Relaxed structures: Sr5Ag

Biaxial strain was applied to Sr5Ag in the (100) plane. Positive strain is tensile. The atoms and the rest of the lattice relaxed, so that the only stress is the imposed one.

Sr5Ag (P4/mmm), relaxed in PBEsol (our DFT code):
{"group": "P4/mmm", "cell": {"a": 4.019, "c": 16.098}, "sites": [["Ag", "1d", 0.5, 0.5, 0.5], ["Sr", "1a", 0, 0, 0], ["Sr", "2g", 0, 0, 0.3874], ["Sr", "2h", 0.5, 0.5, 0.1931]]}

Sr5Ag (P4/mmm), relaxed in HISS (our DFT code):
{"group": "P4/mmm", "cell": {"a": 4.196, "c": 16.538}, "sites": [["Ag", "1d", 0.5, 0.5, 0.5], ["Sr", "1a", 0, 0, 0], ["Sr", "2g", 0, 0, 0.3855], ["Sr", "2h", 0.5, 0.5, 0.1919]]}

Sr5Ag (P4/mmm), relaxed in HSE06 (our DFT code):
{"group": "P4/mmm", "cell": {"a": 4.175, "c": 16.427}, "sites": [["Ag", "1d", 0.5, 0.5, 0.5], ["Sr", "1a", 0, 0, 0], ["Sr", "2g", 0, 0, 0.3852], ["Sr", "2h", 0.5, 0.5, 0.1917]]}

Sr5Ag (P4/mmm), relaxed in LDA (SIESTA):
{"group": "P4/mmm", "cell": {"a": 3.889, "c": 15.612}, "sites": [["Ag", "1d", 0.5, 0.5, 0.5], ["Sr", "1a", 0, 0, 0], ["Sr", "2g", 0, 0, 0.3858], ["Sr", "2h", 0.5, 0.5, 0.1931]]}

Sr5Ag (P4/mmm), -2% biaxial strain in the (100) plane, relaxed in r2SCAN (our DFT code):
{"group": "Pmmm", "cell": {"a": 4.008, "b": 4.119, "c": 16.355}, "sites": [["Ag", "1h", 0.5, 0.5, 0.5], ["Sr", "1a", 0, 0, 0], ["Sr", "2q", 0, 0, 0.3882], ["Sr", "2t", 0.5, 0.5, 0.1935]]}

Sr5Ag (P4/mmm), -2% biaxial strain in the (100) plane, relaxed in PBEsol (our DFT code):
{"group": "Pmmm", "cell": {"a": 3.939, "b": 4.047, "c": 15.777}, "sites": [["Ag", "1h", 0.5, 0.5, 0.5], ["Sr", "1a", 0, 0, 0], ["Sr", "2q", 0, 0, 0.3862], ["Sr", "2t", 0.5, 0.5, 0.1926]]}

Sr5Ag (P4/mmm), -2% biaxial strain in the (100) plane, relaxed in HISS (our DFT code):
{"group": "Pmmm", "cell": {"a": 4.112, "b": 4.23, "c": 16.207}, "sites": [["Ag", "1h", 0.5, 0.5, 0.5], ["Sr", "1a", 0, 0, 0], ["Sr", "2q", 0, 0, 0.3844], ["Sr", "2t", 0.5, 0.5, 0.1914]]}

Sr5Ag (P4/mmm), -2% biaxial strain in the (100) plane, relaxed in HSE06 (our DFT code):
{"group": "Pmmm", "cell": {"a": 4.091, "b": 4.206, "c": 16.098}, "sites": [["Ag", "1h", 0.5, 0.5, 0.5], ["Sr", "1a", 0, 0, 0], ["Sr", "2q", 0, 0, 0.3841], ["Sr", "2t", 0.5, 0.5, 0.1913]]}

Sr5Ag (P4/mmm), -2% biaxial strain in the (100) plane, relaxed in LDA (SIESTA):
{"group": "Pmmm", "cell": {"a": 3.811, "b": 3.933, "c": 15.298}, "sites": [["Ag", "1h", 0.5, 0.5, 0.5], ["Sr", "1a", 0, 0, 0], ["Sr", "2q", 0, 0, 0.3846], ["Sr", "2t", 0.5, 0.5, 0.1926]]}

Sr5Ag (P4/mmm), -1% biaxial strain in the (100) plane, relaxed in r2SCAN (our DFT code):
{"group": "Pmmm", "cell": {"a": 4.049, "b": 4.104, "c": 16.522}, "sites": [["Ag", "1h", 0.5, 0.5, 0.5], ["Sr", "1a", 0, 0, 0], ["Sr", "2q", 0, 0, 0.3888], ["Sr", "2t", 0.5, 0.5, 0.1936]]}

Sr5Ag (P4/mmm), -1% biaxial strain in the (100) plane, relaxed in PBEsol (our DFT code):
{"group": "Pmmm", "cell": {"a": 3.979, "b": 4.032, "c": 15.938}, "sites": [["Ag", "1h", 0.5, 0.5, 0.5], ["Sr", "1a", 0, 0, 0], ["Sr", "2q", 0, 0, 0.3868], ["Sr", "2t", 0.5, 0.5, 0.1929]]}

Sr5Ag (P4/mmm), -1% biaxial strain in the (100) plane, relaxed in HISS (our DFT code):
{"group": "Pmmm", "cell": {"a": 4.154, "b": 4.212, "c": 16.372}, "sites": [["Ag", "1h", 0.5, 0.5, 0.5], ["Sr", "1a", 0, 0, 0], ["Sr", "2q", 0, 0, 0.3849], ["Sr", "2t", 0.5, 0.5, 0.1916]]}

Sr5Ag (P4/mmm), -1% biaxial strain in the (100) plane, relaxed in HSE06 (our DFT code):
{"group": "Pmmm", "cell": {"a": 4.133, "b": 4.19, "c": 16.262}, "sites": [["Ag", "1h", 0.5, 0.5, 0.5], ["Sr", "1a", 0, 0, 0], ["Sr", "2q", 0, 0, 0.3846], ["Sr", "2t", 0.5, 0.5, 0.1915]]}

Sr5Ag (P4/mmm), -1% biaxial strain in the (100) plane, relaxed in LDA (SIESTA):
{"group": "Pmmm", "cell": {"a": 3.85, "b": 3.911, "c": 15.454}, "sites": [["Ag", "1h", 0.5, 0.5, 0.5], ["Sr", "1a", 0, 0, 0], ["Sr", "2q", 0, 0, 0.3852], ["Sr", "2t", 0.5, 0.5, 0.1928]]}

Sr5Ag (P4/mmm), +1% biaxial strain in the (100) plane, relaxed in r2SCAN (our DFT code):
{"group": "Pmmm", "cell": {"a": 4.076, "b": 4.13, "c": 16.856}, "sites": [["Ag", "1h", 0.5, 0.5, 0.5], ["Sr", "1a", 0, 0, 0], ["Sr", "2q", 0, 0, 0.3897], ["Sr", "2t", 0.5, 0.5, 0.1938]]}

Sr5Ag (P4/mmm), +1% biaxial strain in the (100) plane, relaxed in PBEsol (our DFT code):
{"group": "Pmmm", "cell": {"a": 4.007, "b": 4.059, "c": 16.26}, "sites": [["Ag", "1h", 0.5, 0.5, 0.5], ["Sr", "1a", 0, 0, 0], ["Sr", "2q", 0, 0, 0.3879], ["Sr", "2t", 0.5, 0.5, 0.1933]]}

Sr5Ag (P4/mmm), +1% biaxial strain in the (100) plane, relaxed in HISS (our DFT code):
{"group": "Pmmm", "cell": {"a": 4.179, "b": 4.238, "c": 16.703}, "sites": [["Ag", "1h", 0.5, 0.5, 0.5], ["Sr", "1a", 0, 0, 0], ["Sr", "2q", 0, 0, 0.3861], ["Sr", "2t", 0.5, 0.5, 0.1921]]}

Sr5Ag (P4/mmm), +1% biaxial strain in the (100) plane, relaxed in HSE06 (our DFT code):
{"group": "Pmmm", "cell": {"a": 4.159, "b": 4.216, "c": 16.591}, "sites": [["Ag", "1h", 0.5, 0.5, 0.5], ["Sr", "1a", 0, 0, 0], ["Sr", "2q", 0, 0, 0.3858], ["Sr", "2t", 0.5, 0.5, 0.192]]}

Sr5Ag (P4/mmm), +1% biaxial strain in the (100) plane, relaxed in LDA (SIESTA):
{"group": "Pmmm", "cell": {"a": 3.87, "b": 3.928, "c": 15.766}, "sites": [["Ag", "1h", 0.5, 0.5, 0.5], ["Sr", "1a", 0, 0, 0], ["Sr", "2q", 0, 0, 0.3864], ["Sr", "2t", 0.5, 0.5, 0.1934]]}

Sr5Ag (P4/mmm), +2% biaxial strain in the (100) plane, relaxed in r2SCAN (our DFT code):
{"group": "Pmmm", "cell": {"a": 4.062, "b": 4.171, "c": 17.023}, "sites": [["Ag", "1h", 0.5, 0.5, 0.5], ["Sr", "1a", 0, 0, 0], ["Sr", "2q", 0, 0, 0.3901], ["Sr", "2t", 0.5, 0.5, 0.194]]}

Sr5Ag (P4/mmm), +2% biaxial strain in the (100) plane, relaxed in PBEsol (our DFT code):
{"group": "Pmmm", "cell": {"a": 3.996, "b": 4.099, "c": 16.421}, "sites": [["Ag", "1h", 0.5, 0.5, 0.5], ["Sr", "1a", 0, 0, 0], ["Sr", "2q", 0, 0, 0.3885], ["Sr", "2t", 0.5, 0.5, 0.1935]]}

Sr5Ag (P4/mmm), +2% biaxial strain in the (100) plane, relaxed in HISS (our DFT code):
{"group": "Pmmm", "cell": {"a": 4.163, "b": 4.28, "c": 16.868}, "sites": [["Ag", "1h", 0.5, 0.5, 0.5], ["Sr", "1a", 0, 0, 0], ["Sr", "2q", 0, 0, 0.3866], ["Sr", "2t", 0.5, 0.5, 0.1923]]}

Sr5Ag (P4/mmm), +2% biaxial strain in the (100) plane, relaxed in HSE06 (our DFT code):
{"group": "Pmmm", "cell": {"a": 4.143, "b": 4.258, "c": 16.755}, "sites": [["Ag", "1h", 0.5, 0.5, 0.5], ["Sr", "1a", 0, 0, 0], ["Sr", "2q", 0, 0, 0.3864], ["Sr", "2t", 0.5, 0.5, 0.1923]]}

Sr5Ag (P4/mmm), +2% biaxial strain in the (100) plane, relaxed in LDA (SIESTA):
{"group": "Pmmm", "cell": {"a": 3.854, "b": 3.967, "c": 15.923}, "sites": [["Ag", "1h", 0.5, 0.5, 0.5], ["Sr", "1a", 0, 0, 0], ["Sr", "2q", 0, 0, 0.387], ["Sr", "2t", 0.5, 0.5, 0.1937]]}

Sr5Ag (P4/mmm), +2% biaxial strain in the (100) plane, other dimensions held, relaxed in r2SCAN (our DFT code):
{"group": "Pmmm", "cell": {"a": 4.089, "b": 4.171, "c": 17.023}, "sites": [["Ag", "1h", 0.5, 0.5, 0.5], ["Sr", "1a", 0, 0, 0], ["Sr", "2q", 0, 0, 0.3901], ["Sr", "2t", 0.5, 0.5, 0.1939]]}

Sr5Ag (P4/mmm), +2% biaxial strain in the (100) plane, other dimensions held, relaxed in PBEsol (our DFT code):
{"group": "Pmmm", "cell": {"a": 4.019, "b": 4.099, "c": 16.421}, "sites": [["Ag", "1h", 0.5, 0.5, 0.5], ["Sr", "1a", 0, 0, 0], ["Sr", "2q", 0, 0, 0.3885], ["Sr", "2t", 0.5, 0.5, 0.1935]]}

Sr5Ag (P4/mmm), +2% biaxial strain in the (100) plane, other dimensions held, relaxed in HISS (our DFT code):
{"group": "Pmmm", "cell": {"a": 4.196, "b": 4.28, "c": 16.868}, "sites": [["Ag", "1h", 0.5, 0.5, 0.5], ["Sr", "1a", 0, 0, 0], ["Sr", "2q", 0, 0, 0.3866], ["Sr", "2t", 0.5, 0.5, 0.1923]]}

Sr5Ag (P4/mmm), +2% biaxial strain in the (100) plane, other dimensions held, relaxed in HSE06 (our DFT code):
{"group": "Pmmm", "cell": {"a": 4.175, "b": 4.258, "c": 16.755}, "sites": [["Ag", "1h", 0.5, 0.5, 0.5], ["Sr", "1a", 0, 0, 0], ["Sr", "2q", 0, 0, 0.3863], ["Sr", "2t", 0.5, 0.5, 0.1922]]}

Sr5Ag (P4/mmm), +2% biaxial strain in the (100) plane, other dimensions held, relaxed in LDA (SIESTA):
{"group": "Pmmm", "cell": {"a": 3.889, "b": 3.967, "c": 15.923}, "sites": [["Ag", "1h", 0.5, 0.5, 0.5], ["Sr", "1a", 0, 0, 0], ["Sr", "2q", 0, 0, 0.387], ["Sr", "2t", 0.5, 0.5, 0.1936]]}
